Relaxed structures: Cd2SeTe

The amount of I in Cd2SeTe was varied, by putting it in place of one Te atom in cells of 32 and 16 atoms. In each cell the atoms and the lattice relaxed.

I substituting for Te in Cd2SeTe (Pmn21), 12.5% I, relaxed in r2SCAN (VASP):
32
Lattice="0 8.9983 6.3902 0 -8.9655 6.3431 9.081 0.0164 6.3666" pbc="T T T"
Se 0 1.031 1.628
Cd 2.293 1.026 3.047
Se 2.299 -1.04 4.77
Te 2.248 3.284 4.803
Cd 0 -0.796 6.087
Cd 4.552 -0.977 6.238
Cd 0 -5.9 6.305
Cd 0 7.964 6.291
Cd 0 3.28 6.527
Cd 4.524 3.268 6.493
Te 4.533 -3.284 7.934
I 0 -3.316 7.964
Se 0 1.051 7.997
Se 4.534 1.061 7.968
Te 0 5.69 7.992
Te 4.548 5.697 7.958
Cd 6.788 1.042 9.414
Cd 2.284 1.062 9.424
Cd 6.803 -3.217 9.627
Cd 2.278 5.765 9.651
Cd 2.438 -3.239 9.791
Cd 6.643 5.743 9.815
Te 6.777 -5.636 11.122
Se 6.782 -1.023 11.137
Te 2.304 3.346 11.146
Se 2.252 -0.999 11.157
Te 6.833 3.3 11.17
Se 6.829 7.983 11.181
Cd 4.529 -0.961 12.605
Cd 4.557 3.284 12.859
Se 4.547 1.077 14.335
Cd 6.797 1.079 15.791

I substituting for Te in Cd2SeTe (Pmn21), 12.5% I, relaxed in PBEsol (VASP):
32
Lattice="0 9.0023 6.3416 0 -8.9536 6.2723 8.9027 0.0244 6.3069" pbc="T T T"
Se 0 1.031 1.604
Cd 2.243 1.037 3.05
Se 2.246 -1.043 4.716
Te 2.201 3.291 4.741
Cd 0 -0.81 6.079
Cd 4.46 -0.973 6.208
Cd 0 -5.866 6.26
Cd 0 7.97 6.264
Cd 4.434 3.278 6.44
Cd 0 3.285 6.475
I 0 -3.297 7.837
Te 4.439 -3.279 7.83
Se 0 1.065 7.918
Se 4.45 1.072 7.885
Te 0 5.689 7.899
Te 4.464 5.698 7.865
Cd 2.244 1.078 9.366
Cd 6.659 1.062 9.357
Cd 6.668 -3.206 9.536
Cd 2.235 5.772 9.571
Cd 2.374 -3.221 9.69
Cd 6.529 5.757 9.725
Te 6.641 -5.618 10.987
Se 2.214 -0.988 11.043
Se 6.657 -1.018 11.023
Te 6.702 3.315 11.048
Te 2.262 3.36 11.022
Se 6.689 7.99 11.077
Cd 4.443 -0.948 12.515
Cd 4.469 3.302 12.747
Se 4.453 1.097 14.192
Cd 6.659 1.103 15.673

I substituting for Te in Cd2SeTe (Pmn21), 25% I, relaxed in r2SCAN (VASP):
16
Lattice="-4.5523 -0.0086 -6.4054 4.5523 -0.0086 -6.4054 0 -9.0659 -0.0123" pbc="T T T"
Se 0 -8.033 -11.188
I 0 -3.397 -11.215
Te -2.235 -5.745 -8.008
Te 2.235 -5.745 -8.008
Se -2.242 -1.059 -8.011
Se 2.242 -1.059 -8.011
Cd 0 -0.996 -6.514
Cd 0 -5.806 -6.248
Se 0 -8.015 -4.789
Te 0 -3.344 -4.837
Cd -2.265 -8.039 -3.344
Cd 2.265 -8.039 -3.344
Cd -2.103 -3.291 -2.975
Cd 2.103 -3.291 -2.975
Cd 0 -0.827 -0.27
Cd 0 -5.963 -0.037

I substituting for Te in Cd2SeTe (Pmn21), 25% I, relaxed in PBEsol (VASP):
16
Lattice="-4.4878 0.0007 -6.339 4.4878 0.0007 -6.339 0 -9.0155 0.001" pbc="T T T"
Se 0 -7.969 -11.064
I 0 -3.346 -11.102
Te -2.201 -5.701 -7.928
Te 2.201 -5.701 -7.928
Se -2.216 -1.039 -7.93
Se 2.216 -1.039 -7.93
Cd 0 -0.989 -6.434
Cd 0 -5.763 -6.176
Te 0 -3.314 -4.8
Se 0 -7.961 -4.739
Cd -2.228 -7.988 -3.286
Cd 2.228 -7.988 -3.286
Cd -2.082 -3.273 -2.947
Cd 2.082 -3.273 -2.947
Cd 0 -0.858 -0.228
Cd 0 -5.913 -0.015
